Relaxed structures: Ga4Te2SeS

The Se and Te atoms of Ga4Te2SeS were arranged in different patterns on the sites that they share. All patterns used one cell of 16 atoms with 6 of these sites, and the atoms and the lattice relaxed.

Ga4Te2SeS (P3m1), P3m1 order with 25% unlike pairs, relaxed in PBE+D3(BJ) (Quantum ESPRESSO):
{"group": "P3m1", "cell": {"a": 3.893, "c": 16.089}, "sites": [["Ga", "1b", "1/3", "2/3", 0.1727], ["Ga", "1b", "1/3", "2/3", 0.3242], ["Ga", "1c", "2/3", "1/3", 0.6657], ["Ga", "1c", "2/3", "1/3", 0.8176], ["S", "1b", "1/3", "2/3", 0.6068], ["Se", "1c", "2/3", "1/3", 0.1023], ["Te", "1b", "1/3", "2/3", 0.9021], ["Te", "1c", "2/3", "1/3", 0.4086]]}

Ga4Te2SeS (P3m1), P3m1 order with 12% unlike pairs, relaxed in PBE+D3(BJ) (Quantum ESPRESSO) (doubtful):
{"group": "P3m1", "cell": {"a": 3.892, "c": 32.098}, "sites": [["Ga", "1b", "1/3", "2/3", 0.3278], ["Ga", "1b", "1/3", "2/3", 0.4038], ["Ga", "1b", "1/3", "2/3", 0.8387], ["Ga", "1b", "1/3", "2/3", 0.9143], ["Ga", "1c", "2/3", "1/3", 0.0919], ["Ga", "1c", "2/3", "1/3", 0.1684], ["Ga", "1c", "2/3", "1/3", 0.5923], ["Ga", "1c", "2/3", "1/3", 0.6684], ["S", "1b", "1/3", "2/3", 0.1975], ["S", "1b", "1/3", "2/3", 0.6976], ["Se", "1b", "1/3", "2/3", 0.057], ["Se", "1c", "2/3", "1/3", 0.293], ["Te", "1b", "1/3", "2/3", 0.5497], ["Te", "1c", "2/3", "1/3", 0.4465], ["Te", "1c", "2/3", "1/3", 0.7963], ["Te", "1c", "2/3", "1/3", 0.9569]]}

Ga4Te2SeS (P3m1), P3m1 order with 0% unlike pairs, relaxed in PBE+D3(BJ) (Quantum ESPRESSO):
{"group": "P3m1", "cell": {"a": 3.892, "c": 16.043}, "sites": [["Ga", "1a", 0, 0, 0.661], ["Ga", "1a", 0, 0, 0.813], ["Ga", "1b", "1/3", "2/3", 0.1896], ["Ga", "1b", "1/3", "2/3", 0.342], ["S", "1a", 0, 0, 0.4004], ["Se", "1b", "1/3", "2/3", 0.5913], ["Te", "1a", 0, 0, 0.1044], ["Te", "1b", "1/3", "2/3", 0.8984]]}
